Relaxed structures: BaCoRhGe2

Films of BaCoRhGe2 with (100) faces were cut to different thicknesses. Each has the bulk's composition, and bare surfaces. The in-plane lattice was held at the bulk's, and all atoms relaxed.

BaCoRhGe2 (I-4m2), relaxed in PBEsol (GPAW):
{"group": "I-4m2", "cell": {"a": 4.081, "c": 11.934}, "sites": [["Ba", "2a", 0, 0, 0], ["Co", "2d", 0, 0.5, 0.75], ["Ge", "4e", 0, 0, 0.3525], ["Rh", "2c", 0, 0.5, 0.25]]}

The (100) surface of BaCoRhGe2 (I-4m2), 4.1 Å film, relaxed in r2SCAN (VASP):
10
Lattice="12.2887 0 0 0 4.0908 0 0 0 15.0366" pbc="T T F"
Ge 2.757 2.045 6.003
Ge 9.823 2.045 5.961
Rh 8.831 0 6.63
Co 3.204 0 6.829
Ba 6.106 2.045 7.422
Ba 12.25 0 7.615
Co 9.348 2.045 8.207
Rh 2.687 2.045 8.406
Ge 8.901 0 9.033
Ge 3.679 0 9.075

The (100) surface of BaCoRhGe2 (I-4m2), 4.1 Å film, relaxed in PBEsol (GPAW):
10
Lattice="11.9337 0 0 0 4.0806 0 0 0 15.0366" pbc="T T F"
Ge 9.715 2.04 5.972
Ge 2.475 2.04 6.076
Rh 8.677 0 6.561
Co 3.048 0 6.864
Ba 5.919 2.04 7.168
Ba 11.886 0 7.869
Co 9.015 2.04 8.172
Rh 2.71 2.04 8.475
Ge 8.441 0 8.961
Ge 3.748 0 9.065

The (100) surface of BaCoRhGe2 (I-4m2), 6.1 Å film, relaxed in r2SCAN (VASP):
15
Lattice="12.2887 0 0 0 4.0908 0 0 0 17.0732" pbc="T T F"
Ba 6.077 2.045 6.132
Ge 2.515 2.045 6.335
Ge 10.075 2.045 6.675
Rh 8.925 0 6.753
Co 3.108 0 6.995
Ba 0.148 0 8.537
Ge 4.823 0 8.537
Ge 7.398 0 8.537
Rh 3.576 2.045 8.537
Co 8.675 2.045 8.537
Co 3.108 0 10.078
Rh 8.925 0 10.32
Ge 10.075 2.045 10.399
Ge 2.515 2.045 10.738
Ba 6.077 2.045 10.941

The (100) surface of BaCoRhGe2 (I-4m2), 6.1 Å film, relaxed in PBEsol (GPAW):
15
Lattice="11.9337 0 0 0 4.0806 0 0 0 17.0732" pbc="T T F"
Ba 5.911 2.04 6.158
Ge 2.338 2.04 6.323
Ge 9.871 2.04 6.642
Rh 8.731 0 6.758
Co 2.982 0 6.968
Ba 0.116 0 8.537
Ge 4.664 0 8.537
Ge 7.205 0 8.537
Rh 3.397 2.04 8.537
Co 8.487 2.04 8.537
Co 2.982 0 10.105
Rh 8.731 0 10.315
Ge 9.871 2.04 10.431
Ge 2.338 2.04 10.75
Ba 5.911 2.04 10.915

The (100) surface of BaCoRhGe2 (I-4m2), 8.1 Å film, relaxed in r2SCAN (VASP):
20
Lattice="12.2887 0 0 0 4.0908 0 0 0 19.1098" pbc="T T F"
Ge 2.828 2.045 6.4
Ba 6.178 2.045 6.441
Ge 9.776 2.045 6.556
Rh 8.714 0 6.946
Co 3.336 0 7.114
Ba 0.066 0 7.735
Co 8.831 2.045 8.732
Rh 3.386 2.045 8.789
Ge 7.534 0 8.991
Ge 4.65 0 9.051
Ge 1.39 2.045 10.119
Ge 10.794 2.045 10.059
Rh 9.53 0 10.321
Co 2.687 0 10.377
Ba 6.21 2.045 11.375
Co 9.48 2.045 11.996
Rh 2.57 2.045 12.164
Ge 3.632 0 12.553
Ba 0.034 0 12.669
Ge 8.973 0 12.71

The (100) surface of BaCoRhGe2 (I-4m2), 8.1 Å film, relaxed in PBEsol (GPAW):
20
Lattice="11.9337 0 0 0 4.0806 0 0 0 19.1098" pbc="T T F"
Ge 2.703 2.04 6.405
Ba 6.001 2.04 6.409
Ge 9.533 2.04 6.563
Rh 8.473 0 6.957
Co 3.249 0 7.118
Ba 0.069 0 7.756
Co 8.561 2.04 8.743
Rh 3.287 2.04 8.791
Ge 7.266 0 8.983
Ge 4.561 0 9.051
Ge 1.299 2.04 10.127
Ge 10.528 2.04 10.058
Rh 9.254 0 10.319
Co 2.594 0 10.366
Ba 6.036 2.04 11.354
Co 9.216 2.04 11.992
Rh 2.506 2.04 12.153
Ge 3.566 0 12.547
Ba 0.035 0 12.701
Ge 8.669 0 12.705
